Trigonal NaRuO3 from first principles

This crystal was modelled from KRuO3 (R-3) by replacing K by Rb, then replacing Rb by Na.

How was it computed?
We optimised the atoms and lattice with plane-wave r2SCAN in VASP, keeping the symmetry. For comparison we relaxed it with the machine-learned potential MACE-MPA-0.

Computing times, on virtual CPUs of a shared Intel Xeon server
Method | k-points | One run
r2SCAN (VASP) | 8×8×8 | not given
r2SCAN (GPAW) | 8×8×8 | 4.8 min on 8 CPUs
r2SCAN-L (VASP) | 8×8×8 | not given
LAK (VASP) | 8×8×8 | not given
MACE-MPA-0 | n/a | under 1 s on 1 CPU
PBEsol+DMFT (w2dynamics) | 8×8×8 | not given
One run is the wall time to compute the 10-atom cell from scratch, at fixed geometry with those k-points, plus any analysis of its bands, orbitals and charges, which differs between methods. DMFT's k-points and times are for primitive cells, which can have fewer atoms, and one run covers its bands and all the iterations of its loop.

A machine-learned potential finds that this structure, once disturbed, distorts and gains at least 102 meV per atom. The density of states is a broadened average over interpolated bands, and can be 20% or more from the value at the Fermi level itself.

What does the calculation predict?
Property | Method and value
Formation energy (eV/atom) | r2SCAN gives −1.288, MACE-MPA-0 gives −1.218
Volume per atom (Å³) | r2SCAN gives 12.65, MACE-MPA-0 gives 13.70
Density of states at E_F (states/eV per atom) | r2SCAN gives 0.51

It has no band gap in r2SCAN, and the states at the Fermi level are mainly Ru d and O p. Dynamical mean-field theory (PBEsol+DMFT in w2dynamics; U = 4.8 eV and J = 0.62 eV on Ru d; a static U of 8 eV on O p) describes the paramagnet at 600 K. Such results depend on U and J, and some true Mott insulators stay metals. The paramagnet is a Fermi liquid. It has a mass enhancement of 1.3 and no large unscreened d moment.

What is known of its stability?
At 0 K, MACE-MPA-0 finds it unstable, with imaginary vibration at the zone centre (down to 229i cm⁻¹).

Where are the atoms?
{"space_group": "R-3m (No. 166, hexagonal axes)", "abc_angstrom": [5.314, 5.314, 15.517], "angles": [90, 90, 120], "sites": [["O", "18h", 0.5023, 0.0047, 0.0762], ["Na", "6c", 0, 0, 0.1333], ["Ru", "6c", 0, 0, 0.3352]]}